Magnetic moments of Sr4CrO6 (C2/c)

The starting structure is that of Sr4RhO6 (R-3c), with Rh replaced by Cr.

VASP relaxed the atoms and the lattice in PBE+U, with PBE PAW potentials (O, Cr_pv, Sr_sv), a 520 eV cutoff, Gaussian smearing of 0.05 eV, U = 3.7 eV on Cr d and 3×3×3 k-points along the computed cell's own vectors. r2SCAN was run once at that geometry, with no U, from the same starting spins. Its potential for Cr has the 3p shell in the core. The spins are collinear and spin–orbit coupling is left out, so no moment has an orbital part. An atom's moment is the part within a sphere round it, so the atoms' moments needn't add up to the cell's. In a test, such moments on V to Ni lay typically 0.2 to 0.4 μB from measured ordered moments. In a test, a search of spin orders like the one below ended with antiparallel spins for three in four known antiferromagnets, and with parallel ones for seven in eight ferromagnets.

Computing times, on virtual CPUs of a shared Intel Xeon server
Method | k-points | Work | Runs | Total CPU time
PBE+U (VASP) | 3×3×3 | 1 cell of 22 atoms, relaxed | 19 | 12 h
r2SCAN (VASP) | 3×3×3 | 1 cell of 22 atoms, fixed geometry | 1 | 65 min
A total includes any relaxation, mostly from another method's geometry, and further runs for band edges, spin states, other properties or references, whose cells and meshes can differ.

The relaxed crystal lies within 0.1 Å of the higher symmetry R-3c. In a test of crystals so near a higher symmetry, about one in twenty had stopped over 1 meV per atom short of its minimum. The PBE+U formation energy is against the pure elements, each relaxed by the same method but with no U on Cr. It includes the fitted corrections of Wang et al. (2021) that the Materials Project uses: −0.687 eV for each O and −1.999 eV for each Cr. In a test on known compounds, such values lay typically 0.05 eV per atom from measured enthalpies, and over 0.18 in one case of ten. It doesn't show whether the crystal is stable against other compounds.

The crystal is monoclinic, C2/c (No. 15), with a = 9.735 Å, b = 9.724 Å, c = 6.954 Å, β = 90.0°. These and the sites are of the conventional cell, and the computed one has 22 atoms.

Element | Site | Position | Spin moment in PBE+U (μB) | Spin moment in r2SCAN (μB)
O | 8f | 0.2573, 0.3174, 0.2798 | −0.01 | 0.01
O | 8f | 0.0788, 0.1482, 0.0581 | −0.03 | −0.02
O | 8f | 0.3598, 0.0874, 0.0696 | −0.04 | −0.04
Cr | 4c | 1/4, 1/4, 0 | 2.10 | 2.03
Sr | 4e | 0, 0.3822, 1/4 | 0.00 | 0.00
Sr | 8f | 0.1854, 0.0680, 0.3839 | 0.00 | 0.00
Sr | 4e | 0, 0.2456, 3/4 | 0.00 | 0.00

Net spin moment of the 22-atom cell: PBE+U gives 4.00 μB, r2SCAN gives 3.99 μB
Formation energy: PBE+U gives −2.852 eV/atom
Volume: PBE+U gives 14.96 Å³ per atom

In PBE+U the state given has parallel spins, and a gap at the computed k-points. Its spins started with sizes of 4 μB on Cr. The crystal was first relaxed from a start with parallel spins, and one other pattern of signs was then tried at that geometry. The first state was taken further. The other had antiparallel spins that cancel, and lay 67 meV per atom of Cr above it. An order that wasn't tried may lie lower. While the symmetry was kept, the lowest of these states had partly filled d levels and no gap. So it was relaxed again with no symmetry, which lets the d orbitals fill otherwise. That lowered it by 27 meV per atom, and gave the structure and values here. The orders weren't compared again. Any distortions of under 0.02 Å were then averaged out. The crystal started in the space group R-3c and ended in C2/c. That change may belong to this one state at 0 K, and need not be seen in a sample.